Relaxed structures: Pb2CdSn2S5

Biaxial strain was applied to Pb2CdSn2S5 in the (0001) plane. Positive strain is tensile. Indices refer to the conventional cell of the ordered crystal (R-3m). The atoms and the rest of the lattice relaxed, so that the only stress is the imposed one.

Pb2CdSn2S5 (R-3m), relaxed in r2SCAN+rVV10 (our DFT code):
{"group": "R-3m", "cell": {"a": 4.093, "c": 49.891}, "sites": [["Cd", "3a", 0, 0, 0], ["Pb", "6c", 0, 0, 0.202], ["S", "3b", 0, 0, 0.5], ["S", "6c", 0, 0, 0.0957], ["S", "6c", 0, 0, 0.3043], ["Sn", "6c", 0, 0, 0.396]]}

Pb2CdSn2S5 (R-3m), relaxed in r2SCANh (our DFT code):
{"group": "R-3m", "cell": {"a": 4.109, "c": 50.14}, "sites": [["Cd", "3a", 0, 0, 0], ["Pb", "6c", 0, 0, 0.202], ["S", "3b", 0, 0, 0.5], ["S", "6c", 0, 0, 0.0958], ["S", "6c", 0, 0, 0.3043], ["Sn", "6c", 0, 0, 0.396]]}

Pb2CdSn2S5 (R-3m), relaxed in WC (SIESTA):
{"group": "R-3m", "cell": {"a": 4.098, "c": 49.752}, "sites": [["Cd", "3a", 0, 0, 0], ["Pb", "6c", 0, 0, 0.202], ["S", "3b", 0, 0, 0.5], ["S", "6c", 0, 0, 0.0957], ["S", "6c", 0, 0, 0.3045], ["Sn", "6c", 0, 0, 0.3959]]}

Pb2CdSn2S5 (R-3m), -1.5% biaxial strain in the (0001) plane, relaxed in r2SCAN (our DFT code):
{"group": "R-3m", "cell": {"a": 4.052, "c": 50.96}, "sites": [["Cd", "3a", 0, 0, 0], ["Pb", "6c", 0, 0, 0.2019], ["S", "3b", 0, 0, 0.5], ["S", "6c", 0, 0, 0.0958], ["S", "6c", 0, 0, 0.3042], ["Sn", "6c", 0, 0, 0.3961]]}

Pb2CdSn2S5 (R-3m), -1.5% biaxial strain in the (0001) plane, relaxed in PBEsol (our DFT code):
{"group": "R-3m", "cell": {"a": 4.011, "c": 50.303}, "sites": [["Cd", "3a", 0, 0, 0], ["Pb", "6c", 0, 0, 0.202], ["S", "3b", 0, 0, 0.5], ["S", "6c", 0, 0, 0.0956], ["S", "6c", 0, 0, 0.3044], ["Sn", "6c", 0, 0, 0.396]]}

Pb2CdSn2S5 (R-3m), -1.5% biaxial strain in the (0001) plane, relaxed in r2SCAN+rVV10 (our DFT code):
{"group": "R-3m", "cell": {"a": 4.032, "c": 50.708}, "sites": [["Cd", "3a", 0, 0, 0], ["Pb", "6c", 0, 0, 0.202], ["S", "3b", 0, 0, 0.5], ["S", "6c", 0, 0, 0.0958], ["S", "6c", 0, 0, 0.3042], ["Sn", "6c", 0, 0, 0.396]]}

Pb2CdSn2S5 (R-3m), -1.5% biaxial strain in the (0001) plane, relaxed in r2SCANh (our DFT code):
{"group": "R-3m", "cell": {"a": 4.047, "c": 50.921}, "sites": [["Cd", "3a", 0, 0, 0], ["Pb", "6c", 0, 0, 0.2019], ["S", "3b", 0, 0, 0.5], ["S", "6c", 0, 0, 0.0959], ["S", "6c", 0, 0, 0.3042], ["Sn", "6c", 0, 0, 0.3961]]}

Pb2CdSn2S5 (R-3m), -1.5% biaxial strain in the (0001) plane, relaxed in WC (SIESTA):
{"group": "R-3m", "cell": {"a": 4.037, "c": 50.561}, "sites": [["Cd", "3a", 0, 0, 0], ["Pb", "6c", 0, 0, 0.202], ["S", "3b", 0, 0, 0.5], ["S", "6c", 0, 0, 0.0958], ["S", "6c", 0, 0, 0.3045], ["Sn", "6c", 0, 0, 0.3959]]}

Pb2CdSn2S5 (R-3m), -0.75% biaxial strain in the (0001) plane, relaxed in r2SCAN (our DFT code):
{"group": "R-3m", "cell": {"a": 4.083, "c": 50.567}, "sites": [["Cd", "3a", 0, 0, 0], ["Pb", "6c", 0, 0, 0.202], ["S", "3b", 0, 0, 0.5], ["S", "6c", 0, 0, 0.0958], ["S", "6c", 0, 0, 0.3042], ["Sn", "6c", 0, 0, 0.3961]]}

Pb2CdSn2S5 (R-3m), -0.75% biaxial strain in the (0001) plane, relaxed in PBEsol (our DFT code):
{"group": "R-3m", "cell": {"a": 4.041, "c": 49.877}, "sites": [["Cd", "3a", 0, 0, 0], ["Pb", "6c", 0, 0, 0.202], ["S", "3b", 0, 0, 0.5], ["S", "6c", 0, 0, 0.0956], ["S", "6c", 0, 0, 0.3044], ["Sn", "6c", 0, 0, 0.3959]]}

Pb2CdSn2S5 (R-3m), -0.75% biaxial strain in the (0001) plane, relaxed in r2SCAN+rVV10 (our DFT code):
{"group": "R-3m", "cell": {"a": 4.063, "c": 50.299}, "sites": [["Cd", "3a", 0, 0, 0], ["Pb", "6c", 0, 0, 0.202], ["S", "3b", 0, 0, 0.5], ["S", "6c", 0, 0, 0.0957], ["S", "6c", 0, 0, 0.3042], ["Sn", "6c", 0, 0, 0.396]]}

Pb2CdSn2S5 (R-3m), -0.75% biaxial strain in the (0001) plane, relaxed in r2SCANh (our DFT code):
{"group": "R-3m", "cell": {"a": 4.078, "c": 50.531}, "sites": [["Cd", "3a", 0, 0, 0], ["Pb", "6c", 0, 0, 0.2019], ["S", "3b", 0, 0, 0.5], ["S", "6c", 0, 0, 0.0959], ["S", "6c", 0, 0, 0.3042], ["Sn", "6c", 0, 0, 0.3961]]}

Pb2CdSn2S5 (R-3m), -0.75% biaxial strain in the (0001) plane, relaxed in WC (SIESTA):
{"group": "R-3m", "cell": {"a": 4.067, "c": 50.149}, "sites": [["Cd", "3a", 0, 0, 0], ["Pb", "6c", 0, 0, 0.202], ["S", "3b", 0, 0, 0.5], ["S", "6c", 0, 0, 0.0957], ["S", "6c", 0, 0, 0.3045], ["Sn", "6c", 0, 0, 0.3959]]}

Pb2CdSn2S5 (R-3m), +0.75% biaxial strain in the (0001) plane, relaxed in r2SCAN (our DFT code):
{"group": "R-3m", "cell": {"a": 4.144, "c": 49.78}, "sites": [["Cd", "3a", 0, 0, 0], ["Pb", "6c", 0, 0, 0.202], ["S", "3b", 0, 0, 0.5], ["S", "6c", 0, 0, 0.0958], ["S", "6c", 0, 0, 0.3042], ["Sn", "6c", 0, 0, 0.396]]}

Pb2CdSn2S5 (R-3m), +0.75% biaxial strain in the (0001) plane, relaxed in PBEsol (our DFT code):
{"group": "R-3m", "cell": {"a": 4.102, "c": 49.04}, "sites": [["Cd", "3a", 0, 0, 0], ["Pb", "6c", 0, 0, 0.2021], ["S", "3b", 0, 0, 0.5], ["S", "6c", 0, 0, 0.0956], ["S", "6c", 0, 0, 0.3044], ["Sn", "6c", 0, 0, 0.3959]]}

Pb2CdSn2S5 (R-3m), +0.75% biaxial strain in the (0001) plane, relaxed in r2SCAN+rVV10 (our DFT code):
{"group": "R-3m", "cell": {"a": 4.124, "c": 49.48}, "sites": [["Cd", "3a", 0, 0, 0], ["Pb", "6c", 0, 0, 0.202], ["S", "3b", 0, 0, 0.5], ["S", "6c", 0, 0, 0.0957], ["S", "6c", 0, 0, 0.3043], ["Sn", "6c", 0, 0, 0.396]]}

Pb2CdSn2S5 (R-3m), +0.75% biaxial strain in the (0001) plane, relaxed in r2SCANh (our DFT code):
{"group": "R-3m", "cell": {"a": 4.14, "c": 49.751}, "sites": [["Cd", "3a", 0, 0, 0], ["Pb", "6c", 0, 0, 0.202], ["S", "3b", 0, 0, 0.5], ["S", "6c", 0, 0, 0.0958], ["S", "6c", 0, 0, 0.3043], ["Sn", "6c", 0, 0, 0.396]]}

Pb2CdSn2S5 (R-3m), +0.75% biaxial strain in the (0001) plane, relaxed in WC (SIESTA):
{"group": "R-3m", "cell": {"a": 4.129, "c": 49.342}, "sites": [["Cd", "3a", 0, 0, 0], ["Pb", "6c", 0, 0, 0.202], ["S", "3b", 0, 0, 0.5], ["S", "6c", 0, 0, 0.0957], ["S", "6c", 0, 0, 0.3046], ["Sn", "6c", 0, 0, 0.3958]]}

Pb2CdSn2S5 (R-3m), +1.5% biaxial strain in the (0001) plane, relaxed in r2SCAN (our DFT code):
{"group": "R-3m", "cell": {"a": 4.175, "c": 49.386}, "sites": [["Cd", "3a", 0, 0, 0], ["Pb", "6c", 0, 0, 0.202], ["S", "3b", 0, 0, 0.5], ["S", "6c", 0, 0, 0.0958], ["S", "6c", 0, 0, 0.3042], ["Sn", "6c", 0, 0, 0.396]]}

Pb2CdSn2S5 (R-3m), +1.5% biaxial strain in the (0001) plane, relaxed in PBEsol (our DFT code):
{"group": "R-3m", "cell": {"a": 4.133, "c": 48.62}, "sites": [["Cd", "3a", 0, 0, 0], ["Pb", "6c", 0, 0, 0.2021], ["S", "3b", 0, 0, 0.5], ["S", "6c", 0, 0, 0.0956], ["S", "6c", 0, 0, 0.3044], ["Sn", "6c", 0, 0, 0.3958]]}

Pb2CdSn2S5 (R-3m), +1.5% biaxial strain in the (0001) plane, relaxed in r2SCAN+rVV10 (our DFT code):
{"group": "R-3m", "cell": {"a": 4.155, "c": 49.068}, "sites": [["Cd", "3a", 0, 0, 0], ["Pb", "6c", 0, 0, 0.202], ["S", "3b", 0, 0, 0.5], ["S", "6c", 0, 0, 0.0957], ["S", "6c", 0, 0, 0.3043], ["Sn", "6c", 0, 0, 0.3959]]}

Pb2CdSn2S5 (R-3m), +1.5% biaxial strain in the (0001) plane, relaxed in r2SCANh (our DFT code):
{"group": "R-3m", "cell": {"a": 4.171, "c": 49.36}, "sites": [["Cd", "3a", 0, 0, 0], ["Pb", "6c", 0, 0, 0.202], ["S", "3b", 0, 0, 0.5], ["S", "6c", 0, 0, 0.0958], ["S", "6c", 0, 0, 0.3043], ["Sn", "6c", 0, 0, 0.396]]}

Pb2CdSn2S5 (R-3m), +1.5% biaxial strain in the (0001) plane, relaxed in WC (SIESTA):
{"group": "R-3m", "cell": {"a": 4.16, "c": 48.919}, "sites": [["Cd", "3a", 0, 0, 0], ["Pb", "6c", 0, 0, 0.202], ["S", "3b", 0, 0, 0.5], ["S", "6c", 0, 0, 0.0957], ["S", "6c", 0, 0, 0.3046], ["Sn", "6c", 0, 0, 0.3958]]}

Pb2CdSn2S5 (R-3m), +1.5% biaxial strain in the (0001) plane, other dimensions held, relaxed in r2SCAN (our DFT code):
{"group": "R-3m", "cell": {"a": 4.175, "c": 50.174}, "sites": [["Cd", "3a", 0, 0, 0], ["Pb", "6c", 0, 0, 0.202], ["S", "3b", 0, 0, 0.5], ["S", "6c", 0, 0, 0.0959], ["S", "6c", 0, 0, 0.3042], ["Sn", "6c", 0, 0, 0.3961]]}

Pb2CdSn2S5 (R-3m), +1.5% biaxial strain in the (0001) plane, other dimensions held, relaxed in PBEsol (our DFT code):
{"group": "R-3m", "cell": {"a": 4.133, "c": 49.459}, "sites": [["Cd", "3a", 0, 0, 0], ["Pb", "6c", 0, 0, 0.202], ["S", "3b", 0, 0, 0.5], ["S", "6c", 0, 0, 0.0957], ["S", "6c", 0, 0, 0.3044], ["Sn", "6c", 0, 0, 0.3959]]}

Pb2CdSn2S5 (R-3m), +1.5% biaxial strain in the (0001) plane, other dimensions held, relaxed in r2SCAN+rVV10 (our DFT code):
{"group": "R-3m", "cell": {"a": 4.155, "c": 49.89}, "sites": [["Cd", "3a", 0, 0, 0], ["Pb", "6c", 0, 0, 0.202], ["S", "3b", 0, 0, 0.5], ["S", "6c", 0, 0, 0.0958], ["S", "6c", 0, 0, 0.3043], ["Sn", "6c", 0, 0, 0.396]]}

Pb2CdSn2S5 (R-3m), +1.5% biaxial strain in the (0001) plane, other dimensions held, relaxed in r2SCANh (our DFT code):
{"group": "R-3m", "cell": {"a": 4.171, "c": 50.142}, "sites": [["Cd", "3a", 0, 0, 0], ["Pb", "6c", 0, 0, 0.2019], ["S", "3b", 0, 0, 0.5], ["S", "6c", 0, 0, 0.0959], ["S", "6c", 0, 0, 0.3043], ["Sn", "6c", 0, 0, 0.3961]]}

Pb2CdSn2S5 (R-3m), +1.5% biaxial strain in the (0001) plane, other dimensions held, relaxed in WC (SIESTA):
{"group": "R-3m", "cell": {"a": 4.16, "c": 49.751}, "sites": [["Cd", "3a", 0, 0, 0], ["Pb", "6c", 0, 0, 0.202], ["S", "3b", 0, 0, 0.5], ["S", "6c", 0, 0, 0.0958], ["S", "6c", 0, 0, 0.3046], ["Sn", "6c", 0, 0, 0.3959]]}
